YSc4AlN6 (Cm)

This crystal was modelled from YSc5N6 (C2/m; itself made from ScN by substitution) by replacing 20% of the Sc by Al in an ordered pattern.

How was it computed?
The geometry is from PBE (420 eV cutoff) under symmetry constraints. Values from the machine-learned potential MACE-MPA-0 follow a separate relaxation.

Computing times, on virtual CPUs of a shared Intel Xeon (Granite Rapids) server
Method | k-points | One run
PBE | 8×5×8 | 3.5 min on 1 CPU
MACE-MPA-0 | n/a | under 1 s on 1 CPU
One run is the wall time to compute the 12-atom cell from scratch, at fixed geometry with those k-points, plus any analysis of its bands, orbitals and charges, which differs between methods.

Where are the atoms?
The crystal is monoclinic, Cm (No. 8), with a = 16.544 Å, b = 3.187 Å, c = 5.601 Å, β = 109.0°. Its sites are N 2a (0.5898, 0, 0.415), 2a (0.7568, 0, 0.240), 2a (0.9077, 0, 0.079), 2a (0.0854, 0, 0.931), 2a (0.2511, 0, 0.760), 2a (0.4146, 0, 0.607); Al 2a (0.3267, 0, 0.139); Sc 2a (0.4988, 0, 0.000), 2a (0.6694, 0, 0.837), 2a (0.8327, 0, 0.668), 2a (0.1700, 0, 0.330); Y 2a (0.9969, 0, 0.495). Y has 6 N at 2.31 to 2.40 Å; Sc has 6 N at 2.19 to 2.35 Å; Al has 6 N at 2.08 to 2.55 Å.

What is known of its stability?
At 0 K, PBE finds no imaginary vibration at the zone centre. Its PBE energy of mixing from YSc5N6 and YAl5N6 in the C2/m structure is +49 meV/atom.

What does the calculation predict?
Property | PBE | MACE-MPA-0
Band gap (eV) | 0.29 | n/a
Formation energy (eV/atom) | −1.638 | −1.703
Volume per atom (Å³) | 11.64 | 11.67
Bulk modulus (GPa) | 180 | 169
Shear modulus (GPa) | 125 | 125
Debye temperature from elasticity (K) | 766 | 765